Tetragonal Ag2Cu5Al from first principles

This crystal was modelled from Ag2Zn5Al (I4mm) by replacing Zn by Cu.

r2SCAN: meta-GGA DFT (our DFT code), gave the structure
HSE06: hybrid DFT (our DFT code), at the r2SCAN geometry
PBEsol: plane-wave DFT (our DFT code), relaxed for itself

Computing times, on virtual CPUs of a shared AMD EPYC server
Method | k-points | One run
r2SCAN (our DFT code) | 9×9×9 | 75 s on 1 CPU
PBEsol (our DFT code) | 9×9×9 | 54 s on 1 CPU
OFR2 (VASP) | 9×9×9 | not given
r2SCAN+SOC (our DFT code) | 9×9×9 | 89 s on 2 CPUs
HSE06 (our DFT code) | 7×7×7 | 87 s on 6 CPUs
HSE12s (our DFT code) | 7×7×7 | 71 s on 6 CPUs
One run is the wall time to compute the 8-atom cell from scratch, at fixed geometry with those k-points, plus any analysis of its bands, orbitals and charges, which differs between methods.

The resistivity is only the part that phonons cause in a perfect, ordered crystal, by the Boltzmann equation with harmonic phonons and no thermal expansion. In tests, half of 74 compounds measured 1.1 to 2 times r2SCAN's value, or 1.2 to 2.1 times PBEsol's, in part from their defects. A quarter measured more, carbides often several times as much, and a few about a third less than was computed. The mean over directions is the inverse of the mean conductivity, and is near a polycrystal's value. HSE06 tends to make a metal's bands too wide and its moments too large, so a GGA is often nearer to measurement. The density of states is a broadened average over interpolated bands, and can be 20% or more from the value at the Fermi level itself.

The crystal is tetragonal, I4/mmm (No. 139), with a = 5.349 Å, c = 7.444 Å. Its sites are Al 2a (0, 0, 0); Cu 2b (0, 0, 1/2), 8f (1/4, 1/4, 1/4); Ag 4c (0, 1/2, 0).

Formation energy (eV/atom): r2SCAN gives 0.017, PBEsol gives −0.009
Volume per atom (Å³): r2SCAN gives 13.31, PBEsol gives 13.10
Resistivity from phonons at 300 K (mean over directions), in μΩ cm: r2SCAN gives 4.63, PBEsol gives 4.55
Bulk modulus (GPa): PBEsol gives 145
Density of states at E_F (states/eV per atom): r2SCAN gives 0.25, HSE06 gives 0.18, PBEsol gives 0.27
Shear modulus (GPa): PBEsol gives 54

It has no band gap in r2SCAN. It has none in HSE06 or HSE12s either.

At 0 K, r2SCAN finds no imaginary vibration in a supercell of 64 atoms.